Relaxed structures: CdZn2O3

Biaxial strain was applied to CdZn2O3 in the (001) plane. Positive strain is tensile. Indices refer to the conventional cell of the ordered crystal (Cmc21). The atoms and the rest of the lattice relaxed, so that the only stress is the imposed one.

CdZn2O3 (Cmc21), -2% biaxial strain in the (001) plane, relaxed in PBE (VASP):
{"group": "Cmc2_1", "cell": {"a": 3.312, "b": 17.472, "c": 5.605}, "sites": [["Cd", "4a", 0, 0.1125, 0.4911], ["O", "4a", 0, 0.1126, 0.0948], ["O", "4a", 0, 0.2313, 0.6373], ["O", "4a", 0, 0.4543, 0.1445], ["Zn", "4a", 0, 0.2218, 0.9955], ["Zn", "4a", 0, 0.4432, 0.4958]]}

CdZn2O3 (Cmc21), -1% biaxial strain in the (001) plane, relaxed in PBE (VASP):
{"group": "Cmc2_1", "cell": {"a": 3.346, "b": 17.65, "c": 5.55}, "sites": [["Cd", "4a", 0, 0.1126, 0.0051], ["O", "4a", 0, 0.1126, 0.4074], ["O", "4a", 0, 0.2315, 0.8655], ["O", "4a", 0, 0.4542, 0.3581], ["Zn", "4a", 0, 0.2215, 0.5028], ["Zn", "4a", 0, 0.4432, 0.002]]}

CdZn2O3 (Cmc21), +1% biaxial strain in the (001) plane, relaxed in PBE (VASP):
{"group": "Cmc2_1", "cell": {"a": 3.413, "b": 18.007, "c": 5.436}, "sites": [["Cd", "4a", 0, 0.1128, 0.9974], ["O", "4a", 0, 0.1124, 0.412], ["O", "4a", 0, 0.2318, 0.8708], ["O", "4a", 0, 0.4541, 0.3636], ["Zn", "4a", 0, 0.2211, 0.499], ["Zn", "4a", 0, 0.4433, 0.9982]]}

CdZn2O3 (Cmc21), +2% biaxial strain in the (001) plane, relaxed in PBE (VASP):
{"group": "Cmc2_1", "cell": {"a": 3.447, "b": 18.185, "c": 5.376}, "sites": [["Cd", "4a", 0, 0.1129, 0.5065], ["O", "4a", 0, 0.1124, 0.0855], ["O", "4a", 0, 0.2319, 0.6268], ["O", "4a", 0, 0.454, 0.1333], ["Zn", "4a", 0, 0.221, 0.0032], ["Zn", "4a", 0, 0.4434, 0.5037]]}

CdZn2O3 (Cmc21), +2% biaxial strain in the (001) plane, other dimensions held, relaxed in PBE (VASP):
{"group": "Cmc2_1", "cell": {"a": 3.447, "b": 18.185, "c": 5.493}, "sites": [["Cd", "4a", 0, 0.1126, 0.5026], ["O", "4a", 0, 0.1123, 0.0887], ["O", "4a", 0, 0.2315, 0.6294], ["O", "4a", 0, 0.4541, 0.1364], ["Zn", "4a", 0, 0.221, 0.001], ["Zn", "4a", 0, 0.4435, 0.5009]]}
